Trigonal KMgPCl6 from first principles

KMgPCl6 was derived from KMgSbCl6 (P312) by replacing Sb by P.

How was it computed?
We optimised the atoms and lattice with plane-wave r2SCAN in our DFT code, keeping the symmetry. We then ran the hybrid HSE06 (VASP) on the result. For comparison we relaxed it with PBEsol (our DFT code).

Computing times, on virtual CPUs of a shared AMD EPYC server
Method | k-points | One run
r2SCAN (our DFT code) | 4×4×4 | 30 s on 1 CPU
PBEsol (our DFT code) | 4×4×4 | 19 s on 1 CPU
LMBJ (VASP) | 4×4×4 | not given
B3PW91 (VASP) | 3×3×2 | not given
HSE06 (VASP) | 3×3×2 | not given
HSE06+BSE (VASP) | 4×4×4 | not given
One run is the wall time to compute the 9-atom cell from scratch, at fixed geometry with those k-points, plus any analysis of its bands, orbitals and charges, which differs between methods. The time of a method with +BSE in its name includes its semilocal bands and screening, but not the run whose gap it borrows.

The formation energy's elemental references include orthorhombic P.

Where are the atoms?
The crystal is trigonal (P312). Its primitive cell in POSCAR format:
KMgPCl6
1.0
6.3866 0 0
-3.1933 5.5309 0
0 0 6.9532
Mg Cl K P
1 6 1 1
Direct
0.3333 0.6667 0.5
0.9919 0.3638 0.2985
0.6362 0.6281 0.2985
0.3719 0.0081 0.2985
0.6362 0.0081 0.7015
0.3719 0.3638 0.7015
0.9919 0.6281 0.7015
0 0 0
0.6667 0.3333 0.5

What is known of its stability?
At 0 K, r2SCAN finds no imaginary vibration at the zone centre, though the machine-learned potential PET-MAD-S 1.6 finds it unstable, with imaginary vibration in a supercell of 72 atoms (down to 41i cm⁻¹).

What does the calculation predict?
Property | r2SCAN | HSE06 | PBEsol
Band gap (eV) | 3.43 | 4.10 | 3.15
Formation energy (eV/atom) | −1.468 | n/a | −1.353
Volume per atom (Å³) | 27.29 | n/a | 26.87
Mean static permittivity | n/a | n/a | 17.1
Bulk modulus (GPa) | n/a | n/a | 18

In r2SCAN the gap is nearly direct; the valence edge is mainly Cl p and P s; the conduction edge is mainly P p and Cl p. In VASP, PBEsol gives a mean static permittivity of 19.4 (while in our DFT code it gives 17.1). Excitons were added by the Bethe-Salpeter equation (HSE06+BSE, in VASP), on PBEsol bands moved rigidly to the gap of HSE06. In tests, such excitons' binding energies lay up to 35% above those of published calculations. The ions are held still. In a polar crystal their screening weakens the real binding, at times severalfold if it is well under 1 eV. The equation's k-mesh and limited bands can put its refractive index 5% off, or 10% near the absorption edge. HSE06's gap is often 1 to 3 eV too narrow in a wide-gap crystal, and about 1 eV in a thin film, which puts the excitons too low by as much, and an index up to 15% too high. In HSE06+BSE, the lowest direct exciton's binding energy is 0.97 eV, the lowest bright exciton's energy is 3.15 eV and the mean refractive index at 589 nm is 2.14. The binding energy counts from the smallest direct gap, and that exciton is bright.